Relaxed structures from a DFT study of GaN (P63mc) with Be on 1.39% of the Ga sites (6.1×10²⁰ cm⁻³); periodic array of neutral dopants, at the undoped r2SCAN lattice

They can include metastable forms, forms that only their symmetry keeps from distorting, and reference structures, such as a clean host or a free molecule. Many lattices were held, and may come from another functional.

A doped cell (1 Be, 71 Ga and 72 N atoms), relaxed in r2SCAN on the undoped crystal's lattice:
144
Lattice="0 11.0292 0 -9.5516 5.5146 0 0 0 15.5533" pbc="T T T"
Ga -3.177 1.836 0.012
Ga 0 1.838 0
Ga -7.961 4.603 0.012
Ga -4.775 4.595 0.003
Ga -1.586 4.591 0.012
Ga -6.375 7.35 0.012
Ga -3.184 7.353 0.006
Ga 0 7.353 0.003
Ga -7.965 10.105 0.012
Ga -4.776 10.11 0.003
Ga -1.59 10.118 0.012
Ga -6.368 12.867 0.006
N 0 1.838 1.935
N -3.172 1.835 1.965
N -7.963 4.607 1.965
N -4.777 4.596 1.957
N -1.583 4.587 1.965
N -6.379 7.35 1.965
N -3.184 7.353 1.961
N 0 7.351 1.957
N -7.968 10.102 1.965
N -4.775 10.111 1.957
N -1.589 10.122 1.965
N -6.368 12.867 1.961
Ga -1.565 0.935 2.649
Ga 0 3.645 2.649
Ga -6.374 3.682 2.601
Ga -3.183 3.676 2.599
Ga -7.987 6.449 2.649
Ga -4.784 6.437 2.601
Ga -1.59 6.425 2.601
Ga -6.369 9.191 2.599
Ga -3.177 9.197 2.601
Ga 0 9.192 2.599
Ga -7.961 11.94 2.601
Ga -4.768 11.951 2.601
N -3.189 3.68 4.548
N -6.362 9.194 4.548
N 0 9.185 4.548
N -1.492 0.977 4.589
N 0 3.561 4.589
N -6.384 3.688 4.553
N -4.794 6.442 4.553
N -1.59 6.414 4.553
N -8.06 6.492 4.589
N -3.168 9.202 4.553
N -7.961 11.929 4.553
N -4.758 11.957 4.553
Ga -3.127 1.835 5.181
Be 0 1.838 5.2
Ga -1.561 4.548 5.181
Ga -7.985 4.646 5.181
Ga -4.78 4.598 5.185
Ga -6.425 7.35 5.181
Ga 0 7.348 5.185
Ga -3.184 7.353 5.184
Ga -7.991 10.062 5.181
Ga -4.772 10.112 5.185
Ga -1.566 10.161 5.181
Ga -6.368 12.867 5.184
N 0 1.838 7.018
N -3.183 1.84 7.137
N -7.962 4.596 7.137
N -4.778 4.597 7.138
N -1.593 4.594 7.137
N -6.369 7.355 7.137
N -3.184 7.353 7.138
N 0 7.35 7.138
N -7.959 10.108 7.137
N -4.774 10.111 7.138
N -1.59 10.11 7.137
N -6.368 12.867 7.138
Ga -1.557 0.939 7.732
Ga 0 3.636 7.732
Ga -7.995 6.454 7.732
Ga -6.373 3.681 7.771
Ga -3.183 3.676 7.77
Ga -4.782 6.436 7.771
Ga -1.591 6.427 7.771
Ga -6.369 9.191 7.77
Ga -3.178 9.195 7.771
Ga 0 9.192 7.77
Ga -7.96 11.941 7.771
Ga -4.769 11.951 7.771
N -1.587 0.922 9.707
N -6.368 3.677 9.728
N -3.185 3.677 9.726
N 0 3.671 9.707
N -7.965 6.437 9.707
N -4.776 6.434 9.728
N -1.592 6.433 9.728
N -6.366 9.192 9.726
N -3.184 9.191 9.728
N 0 9.189 9.726
N -7.96 11.948 9.728
N -4.775 11.948 9.728
Ga -3.177 1.836 10.357
Ga 0 1.838 10.357
Ga -7.961 4.602 10.357
Ga -4.776 4.595 10.367
Ga -1.587 4.591 10.357
Ga -6.374 7.351 10.357
Ga -3.184 7.353 10.366
Ga 0 7.353 10.367
Ga -7.965 10.106 10.357
Ga -4.776 10.11 10.367
Ga -1.59 10.117 10.357
Ga -6.368 12.867 10.366
N -3.183 1.838 12.315
N 0 1.838 12.314
N -7.96 4.596 12.315
N -4.776 4.596 12.323
N -1.591 4.595 12.315
N -6.369 7.353 12.315
N -3.184 7.353 12.323
N 0 7.353 12.323
N -7.96 10.109 12.315
N -4.776 10.11 12.323
N -1.591 10.111 12.315
N -6.368 12.867 12.323
Ga -1.592 0.919 12.956
Ga -6.37 3.678 12.962
Ga -3.182 3.675 12.96
Ga 0 3.676 12.956
Ga -7.96 6.434 12.956
Ga -4.778 6.435 12.962
Ga -1.592 6.431 12.962
Ga -6.37 9.19 12.96
Ga -3.181 9.192 12.962
Ga 0 9.193 12.96
Ga -7.959 11.945 12.962
Ga -4.773 11.95 12.962
N -1.592 0.919 14.908
N -6.371 3.678 14.918
N -3.182 3.675 14.918
N 0 3.676 14.908
N -7.96 6.434 14.908
N -4.778 6.436 14.918
N -1.592 6.431 14.918
N -6.37 9.19 14.918
N -3.181 9.192 14.918
N 0 9.194 14.918
N -7.959 11.945 14.918
N -4.773 11.95 14.918
